Sc2STeSe (P2/m)

This crystal was modelled from Sb2STe2 (R-3m) by replacing 50% of the Te by Se in an ordered pattern, then replacing Sb by Sc.

Structure relaxed by r2SCAN+rVV10 in our DFT code. Also run on that structure: the hybrid HSE06 (our DFT code) and MVS (VASP). Relaxed separately: rVV10 (our DFT code).

Computing times, on virtual CPUs of a shared AMD EPYC server
Method | k-points | One run
r2SCAN+rVV10 (our DFT code) | 7×4×3 | 64 s on 1 CPU
rVV10 (our DFT code) | 7×4×3 | 42 s on 1 CPU
r2SCAN (our DFT code) | 7×4×3 | 46 s on 1 CPU
MVS (VASP) | 7×4×3 | not given
HSE06 (our DFT code) | 4×2×2 | 68 s on 1 CPU
One run is the wall time to compute the 10-atom cell from scratch, at fixed geometry with those k-points, plus any analysis of its bands, orbitals and charges, which differs between methods.

Spin-orbit coupling is left out of the properties listed below, though the crystal holds Te. The formation energy's elemental references include the S8 molecule. MVS is the meta-GGA “made very simple”, a forerunner of SCAN.

Property | Method and value
Band gap (eV) | r2SCAN+rVV10 gives 0.40, HSE06 gives 0.81, rVV10 gives 0.15, MVS gives 0.65
Formation energy (eV/atom) | r2SCAN+rVV10 gives −1.825, rVV10 gives −1.588
Volume per atom (Å³) | r2SCAN+rVV10 gives 24.64, rVV10 gives 25.06
Bulk modulus (GPa) | rVV10 gives 36
Harmonic-mean electron mass (m_e) | r2SCAN+rVV10 gives 0.408, MVS gives 0.437
Harmonic-mean hole mass (m_e) | r2SCAN+rVV10 gives 0.38, MVS gives 0.43
Shear modulus (GPa) | rVV10 gives 21
Highest TO phonon at Γ (cm⁻¹) | r2SCAN+rVV10 gives 301, rVV10 gives 283

In r2SCAN+rVV10 the gap is indirect; the valence edge is mainly Te p and Sc d; the conduction edge is mainly Sc d.

At 0 K, r2SCAN+rVV10 finds no imaginary vibration at the zone centre.

The crystal is monoclinic (P2/m). Its primitive cell in POSCAR format:
Sc2STeSe
1.0
3.8562 0 0
0 6.6627 0.1033
0 -2.0838 9.5573
S Sc Se Te
2 4 2 2
Direct
0 0 0
0.5 0.5 0
0.5 0.8787 0.1703
0 0.3867 0.1691
0 0.6133 0.8309
0.5 0.1213 0.8297
0 0.2415 0.6876
0 0.7585 0.3124
0.5 0.7335 0.6551
0.5 0.2665 0.3449